Relaxed structures: CeLaH4

One point defect at a time was put into CeLaH4: H vacancy (4-fold site); Ce-on-La antisite. The perfect cell has 24 atoms. Its lattice was held, and the atoms relaxed.

A neutral Ce-on-La antisite in CeLaH4 (R-3m), 24-atom cell, spin-polarized, relaxed in PBEsol (VASP):
{"group": "R-3m", "cell": {"a": 7.749, "c": 19.056}, "sites": [["Ce", "3a", 0, 0, 0], ["Ce", "3b", 0, 0, 0.5], ["Ce", "9d", 0, 0.5, 0.5], ["H", "6c", 0, 0, 0.1247], ["H", "6c", 0, 0, 0.3779], ["H", "18h", 0.0002, 0.5001, 0.1276], ["H", "18h", 0.0074, 0.5037, 0.623], ["La", "9e", 0, 0.5, 0]]}
